Relaxed structures: SrO2

Superlattices of SrO2 and BaO2 were built with (001) interfaces. Each has n planes of Sr and then n of Ba, and n was varied. Each stands free: its atoms and lattice relaxed, so the two kinds of layer share one in-plane lattice. The two pure crystals are given unstrained, in the same structure.

SrO2 (C2/c), relaxed in PBEsol (Quantum ESPRESSO):
{"group": "C2/c", "cell": {"a": 7.163, "b": 3.816, "c": 7.359, "beta": 118.25}, "sites": [["O", "8f", 0.2382, 0.1573, 0.0834], ["Sr", "4e", 0, 0.1558, 0.25]]}

SrO2 (C2/c), relaxed in BEEF-vdW (VASP):
{"group": "C2/c", "cell": {"a": 7.296, "b": 3.929, "c": 7.545, "beta": 117.82}, "sites": [["O", "8f", 0.2415, 0.1522, 0.0833], ["Sr", "4e", 0, 0.15, 0.25]]}

SrO2 (C2/c), relaxed in AM05 (SIESTA):
{"group": "C2/c", "cell": {"a": 7.221, "b": 3.861, "c": 7.391, "beta": 117.96}, "sites": [["O", "8f", 0.2408, 0.1547, 0.0837], ["Sr", "4e", 0, 0.1544, 0.25]]}

BaSrO4 (C2/m), 1 + 1 superlattice, unstable to distortion according to a learned potential, relaxed in HSE06 (VASP) (doubtful: two programs disagree under PBEsol):
{"group": "C2/m", "cell": {"a": 7.76, "b": 3.658, "c": 7.368, "beta": 118.53}, "sites": [["Ba", "2d", 0, 0.5, 0.5], ["O", "4i", 0.1059, 0, 0.8197], ["O", "4i", 0.1101, 0, 0.293], ["Sr", "2b", 0, 0.5, 0]]}

BaSrO4 (C2/m), 1 + 1 superlattice, unstable to distortion according to a learned potential, relaxed in PBEsol (Quantum ESPRESSO) (doubtful: two programs disagree under PBEsol):
{"group": "C2/m", "cell": {"a": 7.698, "b": 3.632, "c": 7.326, "beta": 118.76}, "sites": [["Ba", "2a", 0, 0, 0], ["O", "4i", 0.1088, 0.5, 0.3238], ["O", "4i", 0.1111, 0.5, 0.7927], ["Sr", "2c", 0, 0, 0.5]]}

BaSrO4 (C2/m), 1 + 1 superlattice, unstable to distortion according to a learned potential, relaxed in r2SCAN (VASP) (doubtful: two programs disagree under PBEsol):
{"group": "C2/m", "cell": {"a": 7.746, "b": 3.661, "c": 7.375, "beta": 118.67}, "sites": [["Ba", "2a", 0, 0, 0], ["O", "4i", 0.1093, 0.5, 0.3217], ["O", "4i", 0.1109, 0.5, 0.7927], ["Sr", "2c", 0, 0, 0.5]]}

BaSrO4 (C2/m), 1 + 1 superlattice, unstable to distortion according to a learned potential, relaxed in BEEF-vdW (VASP):
{"group": "C2/m", "cell": {"a": 7.941, "b": 3.705, "c": 7.463, "beta": 118.35}, "sites": [["Ba", "2a", 0, 0, 0], ["O", "4i", 0.105, 0.5, 0.3205], ["O", "4i", 0.1122, 0.5, 0.7944], ["Sr", "2c", 0, 0, 0.5]]}

BaSrO4 (C2/m), 1 + 1 superlattice, unstable to distortion according to a learned potential, relaxed in AM05 (SIESTA):
{"group": "C2/m", "cell": {"a": 7.789, "b": 3.654, "c": 7.37, "beta": 118.76}, "sites": [["Ba", "2d", 0, 0.5, 0.5], ["O", "4i", 0.1065, 0, 0.8231], ["O", "4i", 0.112, 0, 0.2954], ["Sr", "2b", 0, 0.5, 0]]}

BaSrO4 (P-1), 2 + 2 superlattice, relaxed in PBEsol (Quantum ESPRESSO) (doubtful: two programs disagree under PBEsol):
{"group": "P-1", "cell": {"a": 3.727, "b": 4.189, "c": 12.965, "alpha": 87.64, "beta": 87.95, "gamma": 64.77}, "sites": [["Ba", "2i", 0.103, 0.7548, 0.1304], ["O", "2i", 0.0435, 0.0986, 0.5412], ["O", "2i", 0.1995, 0.6607, 0.7702], ["O", "2i", 0.381, 0.3443, 0.7063], ["O", "2i", 0.4186, 0.1712, 0.0257], ["Sr", "2i", 0.2994, 0.2596, 0.3757]]}

BaSrO4 (P-1), 2 + 2 superlattice, relaxed in r2SCAN (VASP) (doubtful: two programs disagree under PBEsol):
{"group": "P-1", "cell": {"a": 3.739, "b": 4.226, "c": 13.063, "alpha": 87.46, "beta": 88.03, "gamma": 64.83}, "sites": [["Ba", "2i", 0.1054, 0.7529, 0.1301], ["O", "2i", 0.0327, 0.1064, 0.5408], ["O", "2i", 0.1982, 0.6651, 0.7702], ["O", "2i", 0.3716, 0.3445, 0.7083], ["O", "2i", 0.4165, 0.1694, 0.0264], ["Sr", "2i", 0.3072, 0.2581, 0.3755]]}

BaSrO4 (P-1), 2 + 2 superlattice, relaxed in AM05 (SIESTA):
{"group": "P-1", "cell": {"a": 3.749, "b": 4.22, "c": 13.039, "alpha": 87.57, "beta": 87.9, "gamma": 64.94}, "sites": [["Ba", "2i", 0.1021, 0.7549, 0.1299], ["O", "2i", 0.0447, 0.0965, 0.5414], ["O", "2i", 0.2032, 0.6604, 0.7715], ["O", "2i", 0.3762, 0.345, 0.7076], ["O", "2i", 0.4192, 0.171, 0.0254], ["Sr", "2i", 0.2992, 0.2614, 0.3753]]}

BaO2 (started in I4/mmm), relaxed in BEEF-vdW (VASP):
{"group": "C2/m", "cell": {"a": 7.983, "b": 3.855, "c": 3.856, "beta": 118.87}, "sites": [["Ba", "2d", 0, 0.5, 0.5], ["O", "4i", 0.1081, 0, 0.1079]]}

BaO2 (started in I4/mmm), relaxed in AM05 (SIESTA):
{"group": "C2/m", "cell": {"a": 7.842, "b": 3.806, "c": 3.806, "beta": 119.04}, "sites": [["Ba", "2a", 0, 0, 0], ["O", "4i", 0.1085, 0.5, 0.6086]]}
